Relaxed structures: Ta3Nb3Ga4

The amount of Sn in Ta3Nb3Ga4 was varied, by putting it in place of one Ga atom (site 1 of 3) in cells of 20 and 10 atoms. In each cell the atoms and the lattice relaxed.

Sn substituting for Ga (site 1 of 3) in Ta3Nb3Ga4 (Amm2), 12.5% Sn, relaxed in PBE (VASP):
20
Lattice="-7.1073 0 0 3.5537 -4.9291 4.9251 -3.5537 4.9275 4.9235" pbc="T T T"
Nb -5.356 0.061 1.744
Nb -1.751 0.061 1.744
Nb -3.554 -2.511 2.512
Nb -3.554 2.47 2.473
Ga -3.554 -0.033 3.652
Ga 0 -0.014 3.681
Ga -3.554 -3.685 4.934
Ga 0 -3.604 4.931
Ta -5.316 -1.715 4.924
Ta -1.791 -1.715 4.924
Ta -5.272 1.645 4.924
Ta -1.836 1.645 4.924
Sn -7.107 3.664 4.933
Ga -3.554 3.68 4.93
Ga -3.554 -0.035 6.184
Ga 0 -0.016 6.151
Nb -3.554 -2.493 7.346
Nb -3.554 2.45 7.382
Ta -5.36 0.065 8.097
Ta -1.748 0.065 8.097

Sn substituting for Ga (site 1 of 3) in Ta3Nb3Ga4 (Amm2), 25% Sn, relaxed in PBE (VASP):
10
Lattice="3.5716 0 0 0 4.9765 4.9589 0 -4.9778 4.9603" pbc="T T T"
Nb 1.786 0.13 1.77
Nb 0 2.454 2.449
Ga 0 -0.051 3.687
Ga 0 -3.638 4.968
Ta 1.786 -1.72 4.96
Ta 1.786 1.577 4.958
Sn 0 3.698 4.966
Ga 0 -0.053 6.219
Nb 0 2.432 7.479
Ta 1.786 0.142 8.139

Sn substituting for Ga (site 1 of 3) in Ta3Nb3Ga4 (Amm2), 25% Sn, relaxed in r2SCAN (VASP):
10
Lattice="3.5589 0 0 0 4.9407 4.9319 0 -4.9448 4.936" pbc="T T T"
Nb 1.779 0.116 1.767
Ga 0 -0.044 3.679
Ga 0 -3.619 4.941
Ta 1.779 -1.712 4.935
Ta 1.779 1.572 4.936
Sn 0 3.676 4.938
Ga 0 -0.048 6.179
Nb 0 -2.505 7.369
Nb 0 2.418 7.44
Ta 1.779 0.122 8.09
